Crystal record: LiSrV2F11 (I4/m)

The starting structure is that of LiBaZr2F11 (I4/m), with Zr replaced by V, and Ba replaced by Sr.

Method
VASP relaxed the atoms and the lattice in PBE+U, with PBE PAW potentials (Li_sv, F, V_pv, Sr_sv), a 520 eV cutoff, Gaussian smearing of 0.05 eV, U = 3.25 eV on V d and 4×4×4 k-points along the computed cell's own vectors. r2SCAN was run once at that geometry, with no U, from the same starting spins. The spins are collinear and spin–orbit coupling is left out, so no moment has an orbital part. An atom's moment is the part within a sphere round it, so the atoms' moments needn't add up to the cell's. In a test, such moments on V to Ni lay typically 0.2 to 0.4 μB from measured ordered moments. In a test, a search of spin orders like the one below ended with antiparallel spins for three in four known antiferromagnets, and with parallel ones for seven in eight ferromagnets.

Computing times, on virtual CPUs of a shared Intel Xeon server
Method | k-points | Work | Runs | Total CPU time
PBE+U (VASP) | 4×4×4 | 1 cell of 30 atoms, relaxed | 5 | 6.2 h
r2SCAN (VASP) | 4×4×4 | 1 cell of 30 atoms, fixed geometry | 1 | 3.3 h
A total includes any relaxation, mostly from another method's geometry, and further runs for band edges, spin states, other properties or references, whose cells and meshes can differ.

The PBE+U formation energy is against the pure elements, each relaxed by the same method but with no U on V. It includes the fitted corrections of Wang et al. (2021) that the Materials Project uses: −0.462 eV for each F and −1.700 eV for each V. In a test on known compounds, such values lay typically 0.05 eV per atom from measured enthalpies, and over 0.18 in one case of ten. It doesn't show whether the crystal is stable against other compounds.

Results
Net spin moment of the 30-atom cell: PBE+U gives 0.00 μB, r2SCAN gives 0.00 μB
Formation energy: PBE+U gives −3.204 eV/atom
Volume: PBE+U gives 11.26 Å³ per atom

In PBE+U the state given has antiparallel spins that cancel, and a gap at the computed k-points. Its spins started with sizes of 3 μB on V. The crystal was first relaxed from a start with parallel spins, and two other patterns of signs were then tried at that geometry. The lower lay 2 meV per atom of V below the first state, so it was relaxed in its turn and is the one given. The first had parallel spins, with a net moment of 4.00 μB for this cell. So small a difference leaves the true order open. The relaxation kept the symmetry of the atoms and their starting spins. Any distortions of under 0.02 Å were then averaged out.

Structure
The crystal is tetragonal (I4/m). Its 30-atom cell in POSCAR format:
LiSrV2F11
1.0
-3.9591 3.9591 5.3872
3.9591 -3.9591 5.3872
3.9591 3.9591 -5.3872
Li F V Sr
2 22 4 2
Direct
0.75 0.25 0.5
0.25 0.75 0.5
0.8123 0.531 0.1319
0.8196 0.8683 0.6879
0.0389 0.8338 0.5488
0.1662 0.715 0.2051
0.531 0.3991 0.7187
0.6804 0.8123 0.2813
0.4901 0.0389 0.2051
0.6009 0.3196 0.1319
0.5099 0.9611 0.7949
0.1317 0.8196 0.9514
0.5 0 0.5
0.8683 0.1804 0.0486
0.9611 0.1662 0.4512
0.469 0.6009 0.2813
0.3991 0.6804 0.8681
0.1877 0.469 0.8681
0.3196 0.1877 0.7187
0.8338 0.285 0.7949
0 0.5 0.5
0.715 0.5099 0.5488
0.1804 0.1317 0.3121
0.285 0.4901 0.4512
0.6305 0.2194 0.8499
0.7806 0.6305 0.4111
0.3695 0.7806 0.1501
0.2194 0.3695 0.5889
0.1862 0.1862 0
0.8138 0.8138 0

Spin moments in μB, in the same order of atoms:
PBE+U: 0.00 0.00 −0.01 0.00 −0.02 0.02 0.00 0.00 0.02 −0.01 −0.02 0.00 0.00 0.00 0.02 0.00 0.01 0.01 0.00 −0.02 0.00 −0.02 0.00 0.02 1.03 1.03 −1.03 −1.03 0.00 0.00
r2SCAN: 0.00 0.00 −0.01 0.00 −0.02 0.02 0.00 0.00 0.02 −0.01 −0.02 0.00 0.00 0.00 0.02 0.00 0.01 0.01 0.00 −0.02 0.00 −0.02 0.00 0.02 1.01 1.01 −1.01 −1.01 0.00 0.00